Relaxed structures: Cr2CN

Films of Cr2CN were cut with (0001) or (10-10) faces. Each has the bulk's composition, and bare surfaces. The in-plane lattice was held at the bulk's, and all atoms relaxed.

Cr2CN (P-3m1), spin-polarized, relaxed in PBE (VASP):
{"group": "P-3m1", "cell": {"a": 3.337, "c": 8.084}, "sites": [["C", "2d", "1/3", "2/3", 0.8787], ["Cr", "2d", "1/3", "2/3", 0.1238], ["Cr", "2d", "1/3", "2/3", 0.6359], ["N", "2d", "1/3", "2/3", 0.3771]]}

Cr2CN (P-3m1), spin-polarized, relaxed in PBEsol (GPAW) (doubtful):
{"group": "P-3m1", "cell": {"a": 3.295, "c": 8.002}, "sites": [["C", "2d", "1/3", "2/3", 0.8785], ["Cr", "2d", "1/3", "2/3", 0.1254], ["Cr", "2d", "1/3", "2/3", 0.6352], ["N", "2d", "1/3", "2/3", 0.3765]]}

The (0001) surface of Cr2CN (P-3m1), 8.1 Å film, spin-polarized, relaxed in PBE (VASP):
8
Lattice="3.3368 0 0 -1.6684 2.8898 0 0 0 19.0892" pbc="T T F"
N 0 1.927 6.485
Cr 1.668 0.963 6.688
Cr 0 1.927 8.541
C 1.668 0.963 8.563
Cr 1.668 0.963 10.548
C 0 1.927 10.526
Cr 0 1.927 12.402
N 1.668 0.963 12.605

The (0001) surface of Cr2CN (P-3m1), 8.1 Å film, spin-polarized, relaxed in PBEsol (GPAW):
8
Lattice="3.2952 0 0 -1.6476 2.8537 0 0 0 19.0892" pbc="T T F"
N 0 1.902 6.501
Cr 1.648 0.951 6.709
Cr 0 1.902 8.545
C 1.648 0.951 8.573
Cr 1.648 0.951 10.544
C 0 1.902 10.517
Cr 0 1.902 12.38
N 1.648 0.951 12.588
